Relaxed structures: NbFe2Pd

One point defect at a time was put into NbFe2Pd: Nb-on-Fe antisite; Fe-on-Nb antisite; Nb-on-Pd antisite. The perfect cell has 32 atoms. Its lattice was held, and the atoms relaxed.

NbFe2Pd (P4/mmm), spin-polarized, relaxed in r2SCAN:
{"group": "P4/mmm", "cell": {"a": 3.853, "c": 3.723}, "sites": [["Fe", "2e", 0, 0.5, 0.5], ["Nb", "1a", 0, 0, 0], ["Pd", "1c", 0.5, 0.5, 0]]}

NbFe2Pd (P4/mmm), spin-polarized, relaxed in PBEsol:
{"group": "P4/mmm", "cell": {"a": 3.804, "c": 3.642}, "sites": [["Fe", "2e", 0, 0.5, 0.5], ["Nb", "1a", 0, 0, 0], ["Pd", "1c", 0.5, 0.5, 0]]}

A neutral Nb-on-Fe antisite in NbFe2Pd (P4/mmm), 32-atom cell, spin-polarized, relaxed in r2SCAN:
{"group": "Immm", "cell": {"a": 7.706, "b": 7.706, "c": 14.894}, "sites": [["Fe", "2a", 0, 0, 0], ["Fe", "2c", 0, 0, 0.5], ["Fe", "2d", 0, 0.5, 0], ["Fe", "4i", 0, 0, 0.2464], ["Fe", "4j", 0, 0.5, 0.2524], ["Fe", "8k", 0.25, 0.25, 0.25], ["Fe", "8n", 0.2417, 0.2609, 0], ["Nb", "2b", 0, 0.5, 0.5], ["Nb", "8m", 0.2452, 0, 0.1256], ["Nb", "8m", 0.2495, 0, 0.3716], ["Pd", "8l", 0, 0.2439, 0.3722], ["Pd", "8l", 0, 0.2541, 0.1263]]}

A neutral Nb-on-Fe antisite in NbFe2Pd (P4/mmm), 32-atom cell, spin-polarized, relaxed in PBEsol:
{"group": "Immm", "cell": {"a": 7.608, "b": 7.608, "c": 14.568}, "sites": [["Fe", "2b", 0, 0.5, 0.5], ["Fe", "2c", 0, 0, 0.5], ["Fe", "2d", 0, 0.5, 0], ["Fe", "4i", 0, 0, 0.2482], ["Fe", "4j", 0, 0.5, 0.251], ["Fe", "8k", 0.25, 0.25, 0.25], ["Fe", "8n", 0.2419, 0.2471, 0.5], ["Nb", "2a", 0, 0, 0], ["Nb", "8m", 0.2395, 0.5, 0.3688], ["Nb", "8m", 0.2487, 0.5, 0.1253], ["Pd", "8l", 0, 0.2457, 0.3737], ["Pd", "8l", 0, 0.2519, 0.128]]}

A neutral Fe-on-Nb antisite in NbFe2Pd (P4/mmm), 32-atom cell, spin-polarized, relaxed in r2SCAN:
{"group": "I4/mmm", "cell": {"a": 7.706, "c": 14.894}, "sites": [["Fe", "2a", 0, 0, 0], ["Fe", "16n", 0, 0.2458, 0.124], ["Fe", "16n", 0, 0.2503, 0.3755], ["Nb", "2b", 0, 0, 0.5], ["Nb", "4c", 0, 0.5, 0], ["Nb", "4d", 0, 0.5, 0.25], ["Nb", "4e", 0, 0, 0.2527], ["Pd", "8f", 0.25, 0.25, 0.25], ["Pd", "8h", 0.2466, 0.2466, 0]]}

A neutral Fe-on-Nb antisite in NbFe2Pd (P4/mmm), 32-atom cell, spin-polarized, relaxed in PBEsol:
{"group": "I4/mmm", "cell": {"a": 7.608, "c": 14.568}, "sites": [["Fe", "2a", 0, 0, 0], ["Fe", "16n", 0, 0.2454, 0.1239], ["Fe", "16n", 0, 0.2509, 0.3757], ["Nb", "2b", 0, 0, 0.5], ["Nb", "4c", 0, 0.5, 0], ["Nb", "4d", 0, 0.5, 0.25], ["Nb", "4e", 0, 0, 0.254], ["Pd", "8f", 0.25, 0.25, 0.25], ["Pd", "8h", 0.2462, 0.2462, 0]]}

A neutral Nb-on-Pd antisite in NbFe2Pd (P4/mmm), 32-atom cell, spin-polarized, relaxed in r2SCAN:
{"group": "I4/mmm", "cell": {"a": 7.706, "c": 14.894}, "sites": [["Fe", "16n", 0, 0.2463, 0.1261], ["Fe", "16n", 0, 0.2578, 0.3739], ["Nb", "2b", 0, 0, 0.5], ["Nb", "8f", 0.25, 0.25, 0.25], ["Nb", "8h", 0.2482, 0.2482, 0], ["Pd", "2a", 0, 0, 0], ["Pd", "4c", 0, 0.5, 0], ["Pd", "4d", 0, 0.5, 0.25], ["Pd", "4e", 0, 0, 0.2533]]}

A neutral Nb-on-Pd antisite in NbFe2Pd (P4/mmm), 32-atom cell, spin-polarized, relaxed in PBEsol:
{"group": "I4/mmm", "cell": {"a": 7.608, "c": 14.568}, "sites": [["Fe", "16n", 0, 0.2487, 0.1264], ["Fe", "16n", 0, 0.2553, 0.3758], ["Nb", "2b", 0, 0, 0.5], ["Nb", "8f", 0.25, 0.25, 0.25], ["Nb", "8h", 0.2443, 0.2443, 0], ["Pd", "2a", 0, 0, 0], ["Pd", "4c", 0, 0.5, 0], ["Pd", "4d", 0, 0.5, 0.25], ["Pd", "4e", 0, 0, 0.2533]]}
